Relaxed structures: Y5Pd4In

Films of Y5Pd4In with (110) faces were cut to different thicknesses. Each has the bulk's composition, and bare surfaces. Indices refer to the conventional cell of the ordered crystal (P4/mmm). The in-plane lattice was held at the bulk's, and all atoms relaxed.

The (110) surface of Y5Pd4In (P4/mmm), 4.9 Å film, relaxed in r2SCAN:
20
Lattice="17.9956 0 0 0 4.9909 0 0 0 15.4626" pbc="T T F"
Y 0 2.495 6.436
Y 6.905 2.495 6.418
Y 11.091 2.495 6.418
Y 3.459 2.495 6.454
Y 14.537 2.495 6.454
In 8.998 0 6.605
Pd 1.721 0 6.829
Pd 5.239 0 6.844
Pd 12.757 0 6.844
Pd 16.275 0 6.829
Pd 1.721 2.495 8.634
Pd 5.239 2.495 8.618
Pd 12.757 2.495 8.618
Pd 16.275 2.495 8.634
In 8.998 2.495 8.857
Y 0 0 9.026
Y 3.459 0 9.009
Y 6.905 0 9.045
Y 11.091 0 9.045
Y 14.537 0 9.009

The (110) surface of Y5Pd4In (P4/mmm), 4.9 Å film, relaxed in PBEsol:
20
Lattice="17.8039 0 0 0 4.9379 0 0 0 15.4626" pbc="T T F"
Y 0 2.469 6.439
Y 6.83 2.469 6.426
Y 10.974 2.469 6.426
Y 3.421 2.469 6.455
Y 14.383 2.469 6.455
In 8.902 0 6.624
Pd 1.702 0 6.841
Pd 16.102 0 6.841
Pd 5.18 0 6.855
Pd 12.624 0 6.855
Pd 1.702 2.469 8.621
Pd 5.18 2.469 8.608
Pd 12.624 2.469 8.608
Pd 16.102 2.469 8.621
In 8.902 2.469 8.839
Y 0 0 9.024
Y 3.421 0 9.007
Y 6.83 0 9.037
Y 10.974 0 9.037
Y 14.383 0 9.007

The (110) surface of Y5Pd4In (P4/mmm), 7.4 Å film, relaxed in r2SCAN:
30
Lattice="17.9956 0 0 0 4.9909 0 0 0 17.9251" pbc="T T F"
In 8.998 0 6.368
Y 6.975 2.495 6.379
Y 11.021 2.495 6.379
Y 0 2.495 6.509
Y 3.489 2.495 6.514
Y 14.507 2.495 6.514
Pd 1.74 0 6.727
Pd 5.263 0 6.727
Pd 12.733 0 6.727
Pd 16.256 0 6.727
Y 0 0 8.963
Y 3.503 0 8.963
Y 6.951 0 8.963
Y 11.044 0 8.963
Y 14.492 0 8.963
Pd 1.749 2.495 8.963
Pd 5.335 2.495 8.963
In 8.998 2.495 8.963
Pd 12.661 2.495 8.963
Pd 16.246 2.495 8.963
Pd 1.74 0 11.198
Pd 5.263 0 11.198
Pd 12.733 0 11.198
Pd 16.256 0 11.198
Y 0 2.495 11.416
Y 3.489 2.495 11.411
Y 14.507 2.495 11.411
Y 6.975 2.495 11.546
Y 11.021 2.495 11.546
In 8.998 0 11.557

The (110) surface of Y5Pd4In (P4/mmm), 7.4 Å film, relaxed in PBEsol:
30
Lattice="17.8039 0 0 0 4.9379 0 0 0 17.9251" pbc="T T F"
In 8.902 0 6.415
Y 6.887 2.469 6.411
Y 10.917 2.469 6.411
Y 0 2.469 6.527
Y 3.449 2.469 6.537
Y 14.354 2.469 6.537
Pd 1.722 0 6.744
Pd 5.206 0 6.745
Pd 12.597 0 6.745
Pd 16.082 0 6.744
Y 0 0 8.963
Y 3.463 0 8.963
Y 6.879 0 8.963
Y 10.924 0 8.963
Y 14.341 0 8.963
Pd 1.729 2.469 8.963
Pd 5.274 2.469 8.963
In 8.902 2.469 8.963
Pd 12.53 2.469 8.963
Pd 16.075 2.469 8.963
Pd 1.722 0 11.181
Pd 5.206 0 11.181
Pd 12.597 0 11.181
Pd 16.082 0 11.181
Y 0 2.469 11.398
Y 3.449 2.469 11.388
Y 14.354 2.469 11.388
In 8.902 0 11.51
Y 6.887 2.469 11.515
Y 10.917 2.469 11.515

The (110) surface of Y5Pd4In (P4/mmm), 9.9 Å film, relaxed in r2SCAN:
40
Lattice="17.9956 0 0 0 4.9909 0 0 0 20.3877" pbc="T T F"
In 8.998 0 6.411
Y 6.947 2.495 6.354
Y 11.048 2.495 6.354
Y 0 2.495 6.467
Y 3.475 2.495 6.456
Y 14.52 2.495 6.456
Pd 5.232 0 6.746
Pd 12.763 0 6.746
Pd 1.734 0 6.785
Pd 16.262 0 6.785
Pd 1.744 2.495 8.812
Pd 5.29 2.495 8.754
Pd 12.705 2.495 8.754
Pd 16.252 2.495 8.812
In 8.998 2.495 8.871
Y 0 0 9.005
Y 3.496 0 8.998
Y 6.934 0 8.954
Y 11.061 0 8.954
Y 14.499 0 8.998
Y 0 2.495 11.383
Y 3.496 2.495 11.389
Y 6.934 2.495 11.434
Y 11.061 2.495 11.434
Y 14.499 2.495 11.389
In 8.998 0 11.517
Pd 1.744 0 11.576
Pd 5.29 0 11.634
Pd 12.705 0 11.634
Pd 16.252 0 11.576
Pd 1.734 2.495 13.602
Pd 5.232 2.495 13.642
Pd 12.763 2.495 13.642
Pd 16.262 2.495 13.602
Y 0 0 13.921
Y 3.475 0 13.931
Y 14.52 0 13.931
Y 6.947 0 14.033
Y 11.048 0 14.033
In 8.998 2.495 13.977

The (110) surface of Y5Pd4In (P4/mmm), 9.9 Å film, relaxed in PBEsol:
40
Lattice="17.8039 0 0 0 4.9379 0 0 0 20.3877" pbc="T T F"
Y 6.857 2.469 6.4
Y 10.946 2.469 6.4
In 8.902 0 6.495
Y 0 2.469 6.482
Y 3.433 2.469 6.474
Y 14.371 2.469 6.474
Pd 1.713 0 6.815
Pd 5.169 0 6.782
Pd 12.635 0 6.782
Pd 16.091 0 6.815
Pd 1.72 2.469 8.8
Pd 5.215 2.469 8.755
Pd 12.589 2.469 8.755
Pd 16.084 2.469 8.8
In 8.902 2.469 8.879
Y 0 0 9.022
Y 3.45 0 9.017
Y 6.852 0 8.979
Y 10.952 0 8.979
Y 14.354 0 9.017
Y 0 2.469 11.366
Y 3.45 2.469 11.37
Y 6.852 2.469 11.409
Y 10.952 2.469 11.409
Y 14.354 2.469 11.37
In 8.902 0 11.509
Pd 1.72 0 11.588
Pd 5.215 0 11.633
Pd 12.589 0 11.633
Pd 16.084 0 11.588
Pd 1.713 2.469 13.573
Pd 5.169 2.469 13.606
Pd 12.635 2.469 13.606
Pd 16.091 2.469 13.573
Y 0 0 13.905
Y 3.433 0 13.914
Y 14.371 0 13.914
In 8.902 2.469 13.893
Y 6.857 0 13.988
Y 10.946 0 13.988
